Relaxed structures: Mg2Zn4S5Te

In Mg2Zn4S5Te, a fraction x of the S atoms was replaced by Se. Every composition used one cell of 12 atoms with 5 of these sites, and the atoms and the lattice relaxed.

Mg2Zn4S5Te (P3), relaxed in LDA (GPAW):
{"group": "P3", "cell": {"a": 6.759, "c": 6.311}, "sites": [["Mg", "1a", 0, 0, 0.008], ["Mg", "1b", "1/3", "2/3", 0.9397], ["S", "1a", 0, 0, 0.3933], ["S", "1c", "2/3", "1/3", 0.3743], ["S", "3d", 0.3459, 0.0251, 0.8728], ["Te", "1b", "1/3", "2/3", 0.3794], ["Zn", "1c", "2/3", "1/3", 0.0083], ["Zn", "3d", 0.3376, 0.0321, 0.5095]]}

Mg2Zn4S5Te (P3), relaxed in r2SCAN+SOC (our DFT code):
{"group": "P3", "cell": {"a": 6.881, "c": 6.426}, "sites": [["Mg", "1a", 0, 0, 0.0067], ["Mg", "1b", "1/3", "2/3", 0.9427], ["S", "1a", 0, 0, 0.3904], ["S", "1c", "2/3", "1/3", 0.3744], ["S", "3d", 0.344, 0.0227, 0.8735], ["Te", "1b", "1/3", "2/3", 0.3795], ["Zn", "1c", "2/3", "1/3", 0.0066], ["Zn", "3d", 0.337, 0.0322, 0.5097]]}

Mg2Zn4S5Te (P3), relaxed in r2SCANh+SOC (our DFT code):
{"group": "P3", "cell": {"a": 6.879, "c": 6.423}, "sites": [["Mg", "1a", 0, 0, 0.0065], ["Mg", "1b", "1/3", "2/3", 0.9431], ["S", "1a", 0, 0, 0.39], ["S", "1c", "2/3", "1/3", 0.3745], ["S", "3d", 0.3436, 0.0223, 0.8737], ["Te", "1b", "1/3", "2/3", 0.3795], ["Zn", "1c", "2/3", "1/3", 0.0064], ["Zn", "3d", 0.3369, 0.032, 0.5096]]}

Mg2Zn4S5Te (P3), relaxed in HSE06 (our DFT code):
{"group": "P3", "cell": {"a": 6.912, "c": 6.447}, "sites": [["Mg", "1a", 0, 0, 0.006], ["Mg", "1b", "1/3", "2/3", 0.9439], ["S", "1a", 0, 0, 0.3889], ["S", "1c", "2/3", "1/3", 0.3747], ["S", "3d", 0.3427, 0.0209, 0.8743], ["Te", "1b", "1/3", "2/3", 0.3794], ["Zn", "1c", "2/3", "1/3", 0.0058], ["Zn", "3d", 0.3366, 0.0315, 0.5095]]}

Mg2Zn4SeS4Te (P3), relaxed in PBEsol (our DFT code):
{"group": "P3", "cell": {"a": 6.915, "c": 6.425}, "sites": [["Mg", "1a", 0, 0, 0.9876], ["Mg", "1b", "1/3", "2/3", 0.9437], ["S", "1c", "2/3", "1/3", 0.3746], ["S", "3d", 0.3499, 0.024, 0.8748], ["Se", "1a", 0, 0, 0.3897], ["Te", "1b", "1/3", "2/3", 0.381], ["Zn", "1c", "2/3", "1/3", 0.0096], ["Zn", "3d", 0.3487, 0.032, 0.5131]]}

Mg2Zn4SeS4Te (P3), relaxed in HSE06 (our DFT code):
{"group": "P3", "cell": {"a": 6.975, "c": 6.495}, "sites": [["Mg", "1a", 0, 0, 0.9877], ["Mg", "1b", "1/3", "2/3", 0.9483], ["S", "1c", "2/3", "1/3", 0.3748], ["S", "3d", 0.3469, 0.0205, 0.8752], ["Se", "1a", 0, 0, 0.3867], ["Te", "1b", "1/3", "2/3", 0.3805], ["Zn", "1c", "2/3", "1/3", 0.0077], ["Zn", "3d", 0.3475, 0.0311, 0.5129]]}

Mg2Zn4Se3S2Te (P1), relaxed in PBEsol (our DFT code):
12
Lattice="7.026 0.0107 -0.0025 -3.5037 6.0604 0.0075 -0.0024 0.0067 6.5583" pbc="T T T"
Zn 3.479 2.093 0.113
S 3.502 2.053 2.456
Te 0.025 4.047 2.513
Se 3.51 6.056 2.565
Zn 2.331 0.202 3.28
Zn 5.689 1.938 3.281
Zn 2.513 3.96 3.382
Se 2.365 0.153 5.722
Se 5.717 1.995 5.722
S 2.46 3.955 5.714
Mg 0.092 4.044 6.276
Mg 3.484 6 6.548

Mg2Zn4Se3S2Te (P1), relaxed in LDA (GPAW):
12
Lattice="6.9318 0.0102 -0.0024 -3.457 5.9793 0.0075 -0.0022 0.0067 6.4824" pbc="T T T"
Zn 3.433 2.065 0.116
S 3.455 2.026 2.426
Te 0.025 3.994 2.485
Se 3.463 5.975 2.539
Zn 2.302 0.198 3.241
Zn 5.612 1.915 3.242
Zn 2.477 3.905 3.343
S 2.43 3.897 5.643
Se 2.335 0.154 5.651
Se 5.636 1.967 5.652
Mg 0.09 3.99 6.208
Mg 3.438 5.92 6.476

Mg2Zn4Se3S2Te (P1), relaxed in r2SCAN+SOC (our DFT code):
12
Lattice="7.0588 0.0108 -0.0023 -3.52 6.0877 0.0064 -0.0021 0.0056 6.6006" pbc="T T T"
Zn 3.496 2.102 0.105
S 3.52 2.061 2.471
Te 0.027 4.064 2.524
Se 3.528 6.081 2.568
Zn 2.341 0.2 3.304
Zn 5.719 1.943 3.305
Zn 2.526 3.98 3.405
Se 2.371 0.144 5.76
Se 5.754 2.005 5.761
S 2.463 3.982 5.754
Mg 0.09 4.063 6.33
Mg 3.501 6.03 6.588

Mg2Zn4Se3S2Te (P1), relaxed in r2SCANh+SOC (our DFT code):
12
Lattice="7.0557 0.0105 -0.0022 -3.5187 6.0855 0.0063 -0.0021 0.0055 6.596" pbc="T T T"
Zn 3.495 2.1 0.103
S 3.519 2.059 2.47
Te 0.027 4.062 2.522
Se 3.527 6.079 2.564
Zn 2.339 0.199 3.302
Zn 5.718 1.941 3.302
Zn 2.524 3.98 3.402
Se 2.369 0.141 5.757
Se 5.753 2.004 5.757
S 2.46 3.983 5.752
Mg 0.089 4.061 6.327
Mg 3.499 6.028 6.583

Mg2Zn4Se3S2Te (P1), relaxed in HSE06 (our DFT code):
12
Lattice="7.0895 0.0094 -0.0024 -3.5366 6.1181 0.006 -0.0022 0.0052 6.6219" pbc="T T T"
Zn 3.512 2.11 0.1
S 3.534 2.07 2.481
Te 0.025 4.084 2.53
Se 3.541 6.111 2.568
Zn 2.349 0.197 3.313
Zn 5.747 1.951 3.314
Zn 2.533 4.003 3.414
Se 2.38 0.134 5.783
Se 5.788 2.015 5.783
S 2.467 4.008 5.778
Mg 0.091 4.082 6.356
Mg 3.514 6.057 6.605

Mg2Zn4Se4STe (P1), relaxed in PBEsol (our DFT code):
12
Lattice="7.0804 0.0093 -0.0023 -3.5321 6.1096 0.0071 -0.0022 0.0064 6.6295" pbc="T T T"
Zn 3.505 2.112 0.01
Mg 3.511 6.043 0.005
Se 3.53 2.067 2.47
Te 0.026 4.079 2.54
Se 3.536 6.101 2.588
Zn 2.311 0.132 3.343
Zn 5.814 1.951 3.343
Zn 2.492 4.057 3.445
Se 2.372 0.132 5.784
Se 5.786 2.01 5.784
S 2.463 4.011 5.776
Mg 0.091 4.078 6.371

Mg2Zn4Se4STe (P1), relaxed in HSE06 (our DFT code):
12
Lattice="7.1429 0.0078 -0.0023 -3.5646 6.1667 0.0059 -0.0021 0.0051 6.6915" pbc="T T T"
Zn 3.537 2.128 0.001
Se 3.561 2.084 2.496
Te 0.025 4.116 2.556
Se 3.566 6.156 2.591
Zn 2.329 0.129 3.374
Zn 5.869 1.965 3.375
Zn 2.513 4.098 3.475
Se 2.387 0.113 5.843
Se 5.856 2.03 5.844
S 2.47 4.062 5.838
Mg 0.089 4.116 6.447
Mg 3.539 6.105 6.689

Mg2Zn4Se5Te (P3), relaxed in PBEsol (our DFT code):
{"group": "P3", "cell": {"a": 7.121, "c": 6.698}, "sites": [["Mg", "1a", 0, 0, 0.0048], ["Mg", "1b", "1/3", "2/3", 0.9662], ["Se", "1a", 0, 0, 0.3901], ["Se", "1c", "2/3", "1/3", 0.3725], ["Se", "3d", 0.3454, 0.0198, 0.8705], ["Te", "1b", "1/3", "2/3", 0.3833], ["Zn", "1c", "2/3", "1/3", 0.0052], ["Zn", "3d", 0.3373, 0.0203, 0.5055]]}

Mg2Zn4Se5Te (P3), relaxed in r2SCAN+SOC (our DFT code):
{"group": "P3", "cell": {"a": 7.154, "c": 6.736}, "sites": [["Mg", "1a", 0, 0, 0.0042], ["Mg", "1b", "1/3", "2/3", 0.9675], ["Se", "1a", 0, 0, 0.3882], ["Se", "1c", "2/3", "1/3", 0.3725], ["Se", "3d", 0.344, 0.0182, 0.8711], ["Te", "1b", "1/3", "2/3", 0.3825], ["Zn", "1c", "2/3", "1/3", 0.0043], ["Zn", "3d", 0.337, 0.0202, 0.5059]]}

Mg2Zn4Se5Te (P3), relaxed in r2SCANh+SOC (our DFT code):
{"group": "P3", "cell": {"a": 7.15, "c": 6.73}, "sites": [["Mg", "1a", 0, 0, 0.0041], ["Mg", "1b", "1/3", "2/3", 0.9676], ["Se", "1a", 0, 0, 0.3879], ["Se", "1c", "2/3", "1/3", 0.3726], ["Se", "3d", 0.3438, 0.0179, 0.8712], ["Te", "1b", "1/3", "2/3", 0.3824], ["Zn", "1c", "2/3", "1/3", 0.0042], ["Zn", "3d", 0.3369, 0.0202, 0.5058]]}

Mg2Zn4Se5Te (P3), relaxed in HSE06 (our DFT code):
{"group": "P3", "cell": {"a": 7.187, "c": 6.757}, "sites": [["Mg", "1a", 0, 0, 0.0037], ["Mg", "1b", "1/3", "2/3", 0.9682], ["Se", "1a", 0, 0, 0.3871], ["Se", "1c", "2/3", "1/3", 0.3729], ["Se", "3d", 0.3431, 0.0169, 0.8718], ["Te", "1b", "1/3", "2/3", 0.3821], ["Zn", "1c", "2/3", "1/3", 0.0038], ["Zn", "3d", 0.3366, 0.0198, 0.5056]]}
